Relaxed structures: LaGa2

The amount of Y in strained LaGa2 was varied, by putting it in place of one La atom in cells of 24 and 12 atoms. In each cell the atoms and the lattice normal to the strained plane relaxed.

Y substituting for La in LaGa2 (Cmmm), under -2.4% of biaxial strain in the (11-20) plane, 12.5% Y, relaxed in PBEsol (VASP):
{"group": "Immm", "cell": {"a": 8.526, "b": 8.58, "c": 14.523}, "sites": [["Ga", "8m", 0.2437, 0, 0.1651], ["Ga", "8m", 0.2476, 0.5, 0.1667], ["Ga", "16o", 0.2475, 0.2491, 0.0834], ["La", "2b", 0, 0.5, 0.5], ["La", "2c", 0, 0, 0.5], ["La", "2d", 0, 0.5, 0], ["La", "8l", 0, 0.2504, 0.2516], ["Y", "2a", 0, 0, 0]]}

Y substituting for La in LaGa2 (Cmmm), under -2.4% of biaxial strain in the (11-20) plane, 25% Y, relaxed in PBEsol (VASP):
{"group": "Fmmm", "cell": {"a": 8.526, "b": 8.534, "c": 14.523}, "sites": [["Ga", "16j", 0.25, 0.25, 0.083], ["Ga", "16n", 0.2481, 0, 0.1655], ["La", "4b", 0, 0, 0.5], ["La", "8c", 0, 0.25, 0.25], ["Y", "4a", 0, 0, 0]]}
